Relaxed structures: Ba4IrCuZn2

One point defect at a time was put into Ba4IrCuZn2: Cu vacancy; Ba vacancy (next to 3 Ir and 3 Zn). The perfect cell has 32 atoms. Its lattice was held, and the atoms relaxed.

Ba4IrCuZn2 (P-6m2), relaxed in r2SCAN:
{"group": "P-6m2", "cell": {"a": 4.483, "c": 17.195}, "sites": [["Ba", "2g", 0, 0, 0.1201], ["Ba", "2i", "2/3", "1/3", 0.3747], ["Cu", "1d", "1/3", "2/3", 0.5], ["Ir", "1c", "1/3", "2/3", 0], ["Zn", "1b", 0, 0, 0.5], ["Zn", "1e", "2/3", "1/3", 0]]}

Ba4IrCuZn2 (P-6m2), relaxed in PBEsol:
{"group": "P-6m2", "cell": {"a": 4.436, "c": 16.455}, "sites": [["Ba", "2g", 0, 0, 0.1224], ["Ba", "2h", "1/3", "2/3", 0.373], ["Cu", "1f", "2/3", "1/3", 0.5], ["Ir", "1e", "2/3", "1/3", 0], ["Zn", "1b", 0, 0, 0.5], ["Zn", "1c", "1/3", "2/3", 0]]}

A neutral Cu vacancy in Ba4IrCuZn2 (P-6m2), 32-atom cell, relaxed in r2SCAN:
{"group": "P-6m2", "cell": {"a": 8.967, "c": 17.195}, "sites": [["Ba", "2h", "1/3", "2/3", 0.1205], ["Ba", "2i", "2/3", "1/3", 0.3672], ["Ba", "6n", 0.1662, 0.3323, 0.377], ["Ba", "6n", 0.3328, 0.1664, 0.12], ["Cu", "3k", 0.004, 0.502, 0.5], ["Ir", "1a", 0, 0, 0], ["Ir", "3j", 0.5001, 0.0002, 0], ["Zn", "1d", "1/3", "2/3", 0.5], ["Zn", "1e", "2/3", "1/3", 0], ["Zn", "3j", 0.1668, 0.3337, 0], ["Zn", "3k", 0.3572, 0.1786, 0.5]]}

A neutral Cu vacancy in Ba4IrCuZn2 (P-6m2), 32-atom cell, relaxed in PBEsol:
{"group": "P-6m2", "cell": {"a": 8.871, "c": 16.455}, "sites": [["Ba", "2h", "1/3", "2/3", 0.1227], ["Ba", "2i", "2/3", "1/3", 0.3689], ["Ba", "6n", 0.1662, 0.3324, 0.3744], ["Ba", "6n", 0.333, 0.1665, 0.1224], ["Cu", "3k", 0.0035, 0.5018, 0.5], ["Ir", "1a", 0, 0, 0], ["Ir", "3j", 0.5, 0.0001, 0], ["Zn", "1d", "1/3", "2/3", 0.5], ["Zn", "1e", "2/3", "1/3", 0], ["Zn", "3j", 0.1668, 0.3336, 0], ["Zn", "3k", 0.3479, 0.174, 0.5]]}

A neutral Ba vacancy (next to 3 Ir and 3 Zn) in Ba4IrCuZn2 (P-6m2), 32-atom cell, relaxed in r2SCAN:
{"group": "P3m1", "cell": {"a": 8.967, "c": 17.195}, "sites": [["Ba", "1a", 0, 0, 0.8828], ["Ba", "1b", "1/3", "2/3", 0.3765], ["Ba", "1b", "1/3", "2/3", 0.6243], ["Ba", "3d", 0.0039, 0.5019, 0.1191], ["Ba", "3d", 0.3328, 0.1664, 0.6231], ["Ba", "3d", 0.3358, 0.1679, 0.3735], ["Ba", "3d", 0.5021, 0.0043, 0.8835], ["Cu", "1c", "2/3", "1/3", 0.4986], ["Cu", "3d", 0.1663, 0.3327, 0.4982], ["Ir", "1c", "2/3", "1/3", 0.0088], ["Ir", "3d", 0.1698, 0.3396, 0.9947], ["Zn", "1a", 0, 0, 0.497], ["Zn", "1b", "1/3", "2/3", 0.9945], ["Zn", "3d", 0.3194, 0.1597, 0.0071], ["Zn", "3d", 0.5004, 0.0008, 0.4991]]}

A neutral Ba vacancy (next to 3 Ir and 3 Zn) in Ba4IrCuZn2 (P-6m2), 32-atom cell, relaxed in PBEsol:
{"group": "P3m1", "cell": {"a": 8.871, "c": 16.455}, "sites": [["Ba", "1a", 0, 0, 0.8813], ["Ba", "1b", "1/3", "2/3", 0.3739], ["Ba", "1b", "1/3", "2/3", 0.626], ["Ba", "3d", 0.0059, 0.5029, 0.1218], ["Ba", "3d", 0.3332, 0.1666, 0.6249], ["Ba", "3d", 0.3344, 0.1672, 0.3711], ["Ba", "3d", 0.503, 0.006, 0.8816], ["Cu", "1c", "2/3", "1/3", 0.4978], ["Cu", "3d", 0.1664, 0.3328, 0.4979], ["Ir", "1c", "2/3", "1/3", 0.0101], ["Ir", "3d", 0.1698, 0.3397, 0.9948], ["Zn", "1a", 0, 0, 0.4973], ["Zn", "1b", "1/3", "2/3", 0.9938], ["Zn", "3d", 0.3201, 0.16, 0.0085], ["Zn", "3d", 0.5003, 0.0006, 0.4984]]}
